Relaxed structures: NbCuSe2

Films of NbCuSe2 with (11-20) faces were cut to different thicknesses. Each has the bulk's composition, and bare surfaces. Indices refer to the conventional cell of the ordered crystal (P63mc). The in-plane lattice was held at the bulk's, and all atoms relaxed.

The (11-20) surface of NbCuSe2 (P63mc), 3.5 Å film, relaxed in r2SCAN:
16
Lattice="13.7934 0 0 0 6.1547 0 0 0 14.7531" pbc="T T F"
Se 8.099 0.991 6.016
Se 1.203 5.163 6.016
Se 11.611 1.009 6.495
Se 4.714 5.146 6.495
Cu 0.074 0.805 7.119
Cu 6.971 5.35 7.119
Nb 9.755 2.573 7.327
Nb 2.859 3.582 7.327
Nb 2.859 0.504 7.426
Nb 9.755 5.65 7.426
Cu 6.971 2.273 7.634
Cu 0.074 3.882 7.634
Se 4.714 2.069 8.258
Se 11.611 4.086 8.258
Se 1.203 2.086 8.737
Se 8.099 4.069 8.737

The (11-20) surface of NbCuSe2 (P63mc), 3.5 Å film, relaxed in PBEsol:
16
Lattice="13.7347 0 0 0 6.0729 0 0 0 14.7531" pbc="T T F"
Se 8.082 0.948 5.971
Se 1.215 5.125 5.971
Se 11.563 0.999 6.574
Se 4.696 5.074 6.574
Cu 0.089 0.817 7.14
Cu 6.956 5.256 7.14
Nb 9.68 2.527 7.339
Nb 2.813 3.546 7.339
Nb 2.813 0.509 7.414
Nb 9.68 5.564 7.414
Cu 6.956 2.219 7.613
Cu 0.089 3.854 7.613
Se 4.696 2.037 8.179
Se 11.563 4.035 8.179
Se 1.215 2.088 8.782
Se 8.082 3.985 8.782

The (11-20) surface of NbCuSe2 (P63mc), 5.3 Å film, relaxed in r2SCAN:
24
Lattice="13.7934 0 0 0 6.1547 0 0 0 16.5062" pbc="T T F"
Se 8.201 1.272 6.175
Se 1.304 4.883 6.175
Se 11.588 1.098 6.334
Se 4.691 5.057 6.334
Cu 13.739 0.475 6.924
Cu 6.842 5.68 6.924
Nb 2.884 0.606 6.994
Nb 9.78 5.549 6.994
Cu 7.01 1.778 8.253
Nb 9.933 1.906 8.253
Se 1.101 2.123 8.253
Se 4.65 2.087 8.253
Se 7.997 4.031 8.253
Se 11.547 4.068 8.253
Nb 3.036 4.249 8.253
Cu 0.113 4.377 8.253
Nb 2.884 0.606 9.513
Nb 9.78 5.549 9.513
Cu 13.739 0.475 9.582
Cu 6.842 5.68 9.582
Se 11.588 1.098 10.173
Se 4.691 5.057 10.173
Se 8.201 1.272 10.331
Se 1.304 4.883 10.331

The (11-20) surface of NbCuSe2 (P63mc), 5.3 Å film, relaxed in PBEsol:
24
Lattice="13.7347 0 0 0 6.0729 0 0 0 16.5062" pbc="T T F"
Se 8.207 1.25 6.194
Se 1.34 4.823 6.194
Se 11.519 1.062 6.377
Se 4.651 5.011 6.377
Cu 13.679 0.467 6.941
Cu 6.812 5.606 6.941
Nb 2.857 0.663 7.006
Nb 9.724 5.41 7.006
Cu 6.994 1.726 8.253
Nb 9.882 1.92 8.253
Se 1.058 2.134 8.253
Se 4.654 2.06 8.253
Se 7.925 3.939 8.253
Se 11.521 4.012 8.253
Nb 3.015 4.153 8.253
Cu 0.126 4.346 8.253
Nb 2.857 0.663 9.5
Nb 9.724 5.41 9.5
Cu 13.679 0.467 9.565
Cu 6.812 5.606 9.565
Se 11.519 1.062 10.129
Se 4.651 5.011 10.129
Se 8.207 1.25 10.312
Se 1.34 4.823 10.312

The (11-20) surface of NbCuSe2 (P63mc), 7.0 Å film, relaxed in r2SCAN:
32
Lattice="13.7934 0 0 0 6.1547 0 0 0 18.2593" pbc="T T F"
Se 8.309 1.236 6.08
Se 1.412 4.919 6.08
Se 11.579 1.061 6.464
Se 4.683 5.094 6.464
Cu 13.768 0.43 6.847
Cu 6.871 5.724 6.847
Nb 2.857 0.625 7.141
Nb 9.754 5.53 7.141
Cu 6.98 1.864 7.962
Cu 0.083 4.29 7.962
Se 4.662 2.047 8.179
Se 1.047 2.069 8.226
Se 7.944 4.086 8.226
Se 11.559 4.108 8.179
Nb 9.877 2.092 8.315
Nb 2.981 4.063 8.315
Nb 2.981 0.985 9.944
Nb 9.877 5.169 9.944
Se 7.944 1.008 10.033
Se 1.047 5.146 10.033
Se 11.559 1.03 10.081
Se 4.662 5.124 10.081
Cu 0.083 1.213 10.297
Cu 6.98 4.942 10.297
Nb 9.754 2.452 11.118
Nb 2.857 3.702 11.118
Cu 6.871 2.647 11.413
Cu 13.768 3.508 11.413
Se 4.683 2.016 11.795
Se 11.579 4.138 11.795
Se 1.412 1.841 12.179
Se 8.309 4.313 12.179

The (11-20) surface of NbCuSe2 (P63mc), 7.0 Å film, relaxed in PBEsol:
32
Lattice="13.7347 0 0 0 6.0729 0 0 0 18.2593" pbc="T T F"
Se 8.333 1.21 6.112
Se 1.466 4.862 6.112
Se 11.519 1.004 6.548
Se 4.652 5.069 6.548
Cu 13.726 0.431 6.875
Cu 6.858 5.641 6.875
Nb 2.83 0.708 7.14
Nb 9.697 5.365 7.14
Cu 6.939 1.825 7.947
Cu 0.072 4.248 7.947
Se 4.646 2.05 8.195
Se 11.513 4.023 8.195
Se 1.021 2.065 8.265
Nb 9.816 2.063 8.332
Nb 2.948 4.01 8.332
Se 7.888 4.008 8.265
Nb 2.948 0.974 9.928
Nb 9.816 5.099 9.928
Se 7.888 0.971 9.995
Se 1.021 5.102 9.995
Se 11.513 0.987 10.064
Se 4.646 5.086 10.064
Cu 0.072 1.212 10.312
Cu 6.939 4.861 10.312
Nb 9.697 2.328 11.119
Nb 2.83 3.745 11.119
Cu 6.858 2.605 11.384
Cu 13.726 3.468 11.384
Se 4.652 2.032 11.712
Se 11.519 4.041 11.712
Se 1.466 1.826 12.147
Se 8.333 4.247 12.147

The (11-20) surface of NbCuSe2 (P63mc), 8.8 Å film, relaxed in r2SCAN:
40
Lattice="13.7934 0 0 0 6.1547 0 0 0 20.0124" pbc="T T F"
Se 8.271 1.183 6.089
Se 1.374 4.972 6.089
Se 11.574 1.028 6.403
Se 4.677 5.127 6.403
Cu 13.77 0.493 6.944
Cu 6.874 5.662 6.944
Nb 2.901 0.699 6.975
Nb 9.798 5.456 6.975
Cu 6.979 1.811 8.042
Cu 0.083 4.343 8.042
Se 1.138 2.126 8.229
Nb 9.873 2.092 8.151
Se 8.035 4.029 8.229
Nb 2.976 4.062 8.151
Se 4.654 2.088 8.257
Se 11.55 4.066 8.257
Se 8.21 1.028 10.006
Se 11.404 1.023 10.006
Cu 13.731 0.974 10.006
Nb 2.931 1.135 10.006
Nb 9.828 5.02 10.006
Se 1.314 5.127 10.006
Se 4.507 5.132 10.006
Cu 6.834 5.18 10.006
Se 1.138 2.126 11.783
Se 4.654 2.088 11.756
Se 8.035 4.029 11.783
Se 11.55 4.066 11.756
Nb 9.873 2.092 11.861
Nb 2.976 4.062 11.861
Cu 6.979 1.811 11.97
Cu 0.083 4.343 11.97
Nb 2.901 0.699 13.037
Nb 9.798 5.456 13.037
Cu 13.77 0.493 13.068
Cu 6.874 5.662 13.068
Se 11.574 1.028 13.61
Se 4.677 5.127 13.61
Se 8.271 1.183 13.923
Se 1.374 4.972 13.923

The (11-20) surface of NbCuSe2 (P63mc), 8.8 Å film, relaxed in PBEsol:
40
Lattice="13.7347 0 0 0 6.0729 0 0 0 20.0124" pbc="T T F"
Se 8.286 1.166 6.164
Se 1.419 4.906 6.164
Se 11.506 0.974 6.488
Se 4.638 5.099 6.488
Cu 13.709 0.481 6.994
Nb 2.884 0.782 6.997
Nb 9.752 5.291 6.997
Cu 6.841 5.592 6.994
Cu 6.948 1.766 8.079
Cu 0.081 4.307 8.079
Nb 9.824 2.062 8.205
Nb 2.956 4.011 8.205
Se 1.104 2.115 8.263
Se 4.646 2.067 8.281
Se 7.972 3.958 8.263
Se 11.513 4.006 8.281
Cu 13.666 0.94 10.006
Se 8.192 1.006 10.006
Se 11.36 0.991 10.006
Nb 2.908 1.114 10.006
Nb 9.775 4.958 10.006
Se 1.325 5.067 10.006
Se 4.492 5.082 10.006
Cu 6.799 5.132 10.006
Se 1.104 2.115 11.749
Se 4.646 2.067 11.732
Se 7.972 3.958 11.749
Se 11.513 4.006 11.732
Nb 9.824 2.062 11.807
Nb 2.956 4.011 11.807
Cu 6.948 1.766 11.934
Cu 0.081 4.307 11.934
Cu 13.709 0.481 13.019
Nb 2.884 0.782 13.015
Nb 9.752 5.291 13.015
Cu 6.841 5.592 13.019
Se 11.506 0.974 13.524
Se 4.638 5.099 13.524
Se 8.286 1.166 13.848
Se 1.419 4.906 13.848
